Relaxed structures: BaV3O8

In BaV3O8, every V atom was replaced by Nb or Ta. Each began in the structure of BaV3O8, and the atoms and the lattice relaxed within its symmetry.

BaV3O8 (C2/m), spin-polarized, relaxed in BEEF-vdW (VASP):
{"group": "C2/m", "cell": {"a": 8.938, "b": 5.618, "c": 7.582, "beta": 92.58}, "sites": [["Ba", "2a", 0, 0, 0], ["O", "4i", 0.188, 0.5, 0.0817], ["O", "4i", 0.2104, 0, 0.5653], ["O", "8j", 0.0302, 0.2377, 0.3218], ["V", "2c", 0, 0, 0.5], ["V", "4i", 0.1368, 0.5, 0.2915]]}

BaNb3O8 (C2/m), relaxed in PBEsol (VASP):
{"group": "C2/m", "cell": {"a": 9.215, "b": 6.012, "c": 7.512, "beta": 90.65}, "sites": [["Ba", "2a", 0, 0, 0], ["Nb", "2c", 0, 0, 0.5], ["Nb", "4i", 0.137, 0.5, 0.2789], ["O", "4i", 0.2033, 0.5, 0.0561], ["O", "4i", 0.2103, 0, 0.5617], ["O", "8j", 0.0308, 0.2321, 0.3113]]}

BaNb3O8 (C2/m), relaxed in BEEF-vdW (VASP):
{"group": "C2/m", "cell": {"a": 9.362, "b": 6.078, "c": 7.686, "beta": 90.81}, "sites": [["Ba", "2a", 0, 0, 0], ["Nb", "2c", 0, 0, 0.5], ["Nb", "4i", 0.1375, 0.5, 0.2823], ["O", "4i", 0.201, 0.5, 0.0629], ["O", "4i", 0.2097, 0, 0.5627], ["O", "8j", 0.0314, 0.2335, 0.3137]]}

BaTa3O8 (C2/m), relaxed in PBEsol (VASP):
{"group": "C2/m", "cell": {"a": 9.102, "b": 6.084, "c": 7.535, "beta": 90.48}, "sites": [["Ba", "2a", 0, 0, 0], ["O", "4i", 0.1989, 0.5, 0.0507], ["O", "4i", 0.2115, 0, 0.5662], ["O", "8j", 0.0316, 0.2293, 0.3124], ["Ta", "2c", 0, 0, 0.5], ["Ta", "4i", 0.1323, 0.5, 0.2758]]}

BaTa3O8 (C2/m), relaxed in BEEF-vdW (VASP):
{"group": "C2/m", "cell": {"a": 9.298, "b": 6.127, "c": 7.722, "beta": 90.31}, "sites": [["Ba", "2a", 0, 0, 0], ["O", "4i", 0.1994, 0.5, 0.0591], ["O", "4i", 0.2092, 0, 0.5665], ["O", "8j", 0.0332, 0.2313, 0.3153], ["Ta", "2c", 0, 0, 0.5], ["Ta", "4i", 0.1356, 0.5, 0.2808]]}

BaTa3O8 (C2/m), held on the lattice of BaV3O8, relaxed in r2SCAN (VASP):
{"group": "C2/m", "cell": {"a": 8.742, "b": 5.521, "c": 7.538, "beta": 93.44}, "sites": [["Ba", "2a", 0, 0, 0], ["O", "4i", 0.1997, 0.5, 0.0791], ["O", "4i", 0.2262, 0, 0.5085], ["O", "8j", 0.0112, 0.2417, 0.6978], ["Ta", "2c", 0, 0, 0.5], ["Ta", "4i", 0.1287, 0.5, 0.2983]]}

BaTa3O8 (C2/m), held on the lattice of BaV3O8, relaxed in PBEsol (VASP):
{"group": "C2/m", "cell": {"a": 8.788, "b": 5.535, "c": 7.399, "beta": 92.67}, "sites": [["Ba", "2a", 0, 0, 0], ["O", "4i", 0.2051, 0.5, 0.0789], ["O", "4i", 0.2247, 0, 0.5047], ["O", "8j", 0.0101, 0.2429, 0.6994], ["Ta", "2c", 0, 0, 0.5], ["Ta", "4i", 0.1304, 0.5, 0.301]]}

BaTa3O8 (C2/m), held on the lattice of BaV3O8, relaxed in BEEF-vdW (VASP):
{"group": "C2/m", "cell": {"a": 8.935, "b": 5.619, "c": 7.584, "beta": 92.61}, "sites": [["Ba", "2a", 0, 0, 0], ["O", "4i", 0.2031, 0.5, 0.0764], ["O", "4i", 0.2228, 0, 0.517], ["O", "8j", 0.0032, 0.2411, 0.6971], ["Ta", "2c", 0, 0, 0.5], ["Ta", "4i", 0.1321, 0.5, 0.2959]]}
